Relaxed structures: SnSi5

Films of SnSi5 with (010) faces were cut to different thicknesses. Hydrogen caps every broken bond. Indices refer to the conventional cell of the ordered crystal (Imm2). On the cubic axes of the simpler crystal in which Si and Sn aren't told apart, (010) is of the type {110}. The in-plane lattice was held at the bulk's, and all atoms relaxed.

The (010) surface of SnSi5 (Imm2), 5.9 Å film, hydrogen-capped, relaxed in r2SCAN (VASP):
10
Lattice="3.9676 0 0 0 5.6345 0 0 0 19.5035" pbc="T T F"
H 1.984 0.775 6.44
H 0 3.268 6.653
Si 1.984 5.557 7.664
Si 0 4.268 7.764
Sn 1.984 1.445 9.752
Si 0 3.034 9.752
Si 0 4.268 11.74
Si 1.984 5.557 11.839
H 0 3.268 12.85
H 1.984 0.775 13.063

The (010) surface of SnSi5 (Imm2), 11.9 Å film, hydrogen-capped, relaxed in r2SCAN (VASP):
16
Lattice="3.9676 0 0 0 5.6345 0 0 0 25.4471" pbc="T T F"
H 1.984 0.751 6.421
H 0 3.247 6.662
Si 1.984 5.542 7.652
Si 0 4.255 7.766
Sn 1.984 1.433 9.739
Si 0 3.03 9.764
Si 0 4.251 11.768
Si 1.984 5.571 11.859
Si 0 2.754 13.588
Si 1.984 1.434 13.679
Si 1.984 0.212 15.683
Sn 0 4.25 15.708
Si 1.984 1.438 17.682
Si 0 2.725 17.795
H 1.984 0.429 18.785
H 0 3.569 19.026

The (010) surface of SnSi5 (Imm2), 17.8 Å film, hydrogen-capped, relaxed in r2SCAN (VASP):
22
Lattice="3.9676 0 0 0 5.6345 0 0 0 31.3907" pbc="T T F"
H 1.984 0.747 6.419
H 0 3.242 6.652
Si 1.984 5.535 7.647
Si 0 4.248 7.757
Sn 1.984 1.425 9.736
Si 0 3.022 9.755
Si 0 4.243 11.759
Si 1.984 5.563 11.858
Si 0 2.744 13.576
Si 1.984 1.425 13.68
Si 1.984 0.21 15.695
Sn 0 4.241 15.695
Si 1.984 1.425 17.711
Si 0 2.744 17.815
Si 1.984 5.563 19.533
Si 0 4.243 19.632
Si 0 3.022 21.636
Sn 1.984 1.425 21.655
Si 0 4.248 23.633
Si 1.984 5.535 23.744
H 0 3.242 24.739
H 1.984 0.747 24.972
